Tb2Mn3Ni9As7 (P-6)

The starting structure is that of Ce2Cu9Mn3As7 (P-6), with Ce replaced by Tb, and Cu replaced by Ni.

Method
VASP relaxed the atoms and the lattice in PBE, with PBE PAW potentials (Mn_pv, Ni_pv, As, Tb_3), a 520 eV cutoff, Gaussian smearing of 0.1 eV and 3×3×7 k-points along the computed cell's own vectors. The spins are collinear and spin–orbit coupling is left out, so no moment has an orbital part. An atom's moment is the part within a sphere round it, so the atoms' moments needn't add up to the cell's. In a test, such moments on V to Ni lay typically 0.2 to 0.4 μB from measured ordered moments. In a test, a search of spin orders like the one below ended with antiparallel spins for three in four known antiferromagnets, and with parallel ones for seven in eight ferromagnets.

Computing times, on virtual CPUs of a shared Intel Xeon server
Method | k-points | Work | Runs | Total CPU time
PBE (VASP) | 3×3×7 | 1 cell of 21 atoms, relaxed | 4 | 2.2 h
A total includes any relaxation, mostly from another method's geometry, and further runs for band edges, spin states, other properties or references, whose cells and meshes can differ.

The 4f electrons of Tb are frozen in the core, as in Tb³⁺, so no computed moment includes theirs. By Hund's rules the free ion has 9 μB, from spin and orbit together, and a crystal's field can lower that. The PBE formation energy is against the pure elements, each relaxed by the same method, and has no fitted corrections. In a test on known compounds, such values lay typically 0.05 eV per atom from measured enthalpies, and over 0.18 in one case of ten. It doesn't show whether the crystal is stable against other compounds.

Structure
The crystal is hexagonal (P-6). Its 21-atom cell in POSCAR format:
Tb2Mn3Ni9As7
1.0
9.4674 0 0
-4.7337 8.199 0
0 0 3.8368
Mn Ni As Tb
3 9 7 2
Direct
0.4505 0.5651 0.5
0.4349 0.8854 0.5
0.1146 0.5495 0.5
0.7044 0.6055 0
0.3945 0.0989 0
0.9011 0.2956 0
0.2054 0.3859 0
0.6141 0.8195 0
0.1805 0.7946 0
0.2807 0.2366 0.5
0.7634 0.0442 0.5
0.9558 0.7193 0.5
0.446 0.3694 0
0.6306 0.0766 0
0.9234 0.554 0
0.0365 0.2578 0.5
0.7422 0.7787 0.5
0.2213 0.9635 0.5
0.3333 0.6667 0
0 0 0
0.6667 0.3333 0.5

Spin moments in μB, without the 4f electrons of Tb, in the same order of atoms:
PBE: 3.16 3.16 3.16 0.01 0.01 0.01 0.02 0.02 0.02 −0.02 −0.02 −0.02 −0.03 −0.03 −0.03 −0.04 −0.04 −0.04 −0.09 0.02 −0.02

Results
Net spin moment of the 21-atom cell, without the 4f electrons of Tb: PBE gives 9.25 μB
Formation energy: PBE gives −0.556 eV/atom
Volume: PBE gives 14.18 Å³ per atom

In PBE the state given has parallel spins, and no gap or one of under 0.1 eV. Its spins started with sizes of 4 μB on Mn and 1.5 μB on Ni. The crystal was first relaxed from a start with parallel spins, and one other pattern of signs was then tried at that geometry. The first state is the one given. The other had antiparallel spins that don't cancel, with a net moment of 3.06 μB for this cell, and lay 13 meV per atom of Mn above it. An order that wasn't tried may lie lower. The relaxation kept the symmetry of the atoms and their starting spins. Any distortions of under 0.02 Å were then averaged out.